ScCsSe2O8 (P-3m1)

ScCsSe2O8 was modelled from ScTlS2O8 (P-3m1) by replacing S by Se, then replacing Tl by Cs.

How was it computed?
Structure relaxed by r2SCAN in the program VASP. Also run on that structure: the hybrid HSE06 (VASP). Relaxed separately: PBEsol (VASP) and the machine-learned potential MACE-MPA-0.

Computing times, on virtual CPUs of a shared Intel Xeon server
Method | k-points | One run
r2SCAN (VASP) | 6×6×3 | 4.8 min on 1 CPU
PBEsol (VASP) | 6×6×3 | 2.3 min on 1 CPU
MS2 (VASP) | 6×6×3 | 92 s on 6 CPUs
mTASK (VASP) | 6×6×3 | 3.9 min on 1 CPU
DD-RSH-CAM (VASP) | 3×3×2 | 3.2 min on 12 CPUs
HSE06 (VASP) | 3×3×2 | 2.9 min on 12 CPUs
HSE06+BSE (VASP) | 5×5×3 | 12 min on 16 CPUs
MACE-MPA-0 | n/a | under 1 s on 1 CPU
One run is the wall time to compute the 12-atom cell from scratch, at fixed geometry with those k-points, plus any analysis of its bands, orbitals and charges, which differs between methods. One run of DD-RSH-CAM (VASP) leaves out the run for its permittivity. Semilocal runs correct the energies, forces and stresses of HSE06 (VASP) for a coarse k-mesh, and a single run's time leaves them out. The time of a method with +BSE in its name includes its semilocal bands and screening, but not the run whose gap it borrows.

A machine-learned potential finds that this structure, once disturbed, distorts and gains at least 15 meV per atom. Optical values are for the mean permittivity over polarisations, from direct transitions, broadened by 0.1 eV or more, and lack excitons, local fields and phonons. They have a k-mesh of their own (8×8×4), which can leave them a few per cent off. For HSE06 they come from the transitions of r2SCAN, all moved by the difference between the direct gaps, which can jump by a few tenths of an eV where that gap changes its k-point or its bands. The onset of absorption is not the band gap. In tests on known crystals, it was typically 23% too low in PBEsol and 8% too low in r2SCAN, but 9% too high with the hybrid HSE06. In tests on transparent crystals, the index at 589 nm was typically 11% too high in PBEsol and 6% too high in r2SCAN, and 3 or 4% off with the hybrid HSE06. The HSE06 k-mesh is coarse, which can put its gap about 0.05 eV off.

Where are the atoms?
data_ScCsSe2O8
_symmetry_space_group_name_H-M 'P-3m1'
_symmetry_Int_Tables_number 164
_cell_length_a 5.543
_cell_length_b 5.543
_cell_length_c 8.502
_cell_angle_alpha 90
_cell_angle_beta 90
_cell_angle_gamma 120
loop_
_atom_site_label
_atom_site_fract_x
_atom_site_fract_y
_atom_site_fract_z
O1 0.3333 0.6667 0.0942
O2 0.1718 0.3436 0.351
Se1 0.3333 0.6667 0.2848
Sc1 0 0 0.5
Cs1 0 0 0

What is known of its stability?
At 0 K, PBEsol finds it unstable, with imaginary vibration at the zone centre (down to 92i cm⁻¹).

What does the calculation predict?
Property | r2SCAN | HSE06 | PBEsol | MACE-MPA-0
Band gap (eV) | 4.43 | 5.79 | 3.58 | n/a
Formation energy (eV/atom) | −1.669 | n/a | −1.586 | −1.684
Volume per atom (Å³) | 18.86 | n/a | 18.79 | 19.92
Onset of strong absorption (10 per μm), in eV | 5.27 | 6.54 | 4.45 | n/a
Reflectance at 589 nm (%) | 6.9 | 5.8 | 8.5 | n/a
Refractive index at 589 nm | 1.71 | 1.64 | 1.83 | n/a

In r2SCAN the valence edge is mainly O p. The hybrid DD-RSH-CAM in the program VASP disagrees on the band gap, giving 8.67 eV. Excitons were added by the Bethe-Salpeter equation (HSE06+BSE, in VASP), on PBEsol bands moved rigidly to the gap of HSE06. In tests, such excitons' binding energies lay up to 35% above those of published calculations. The ions are held still. In a polar crystal their screening weakens the real binding, at times severalfold if it is well under 1 eV. The equation's k-mesh and limited bands can put its refractive index 5% off, or 10% near the absorption edge. HSE06's gap is often 1 to 3 eV too narrow in a wide-gap crystal, and about 1 eV in a thin film, which puts the excitons too low by as much, and an index up to 15% too high. In HSE06+BSE, the lowest direct exciton's binding energy is 1.98 eV and the mean refractive index at 589 nm is 1.76. The binding energy counts from the smallest direct gap, and that exciton is dark or weak.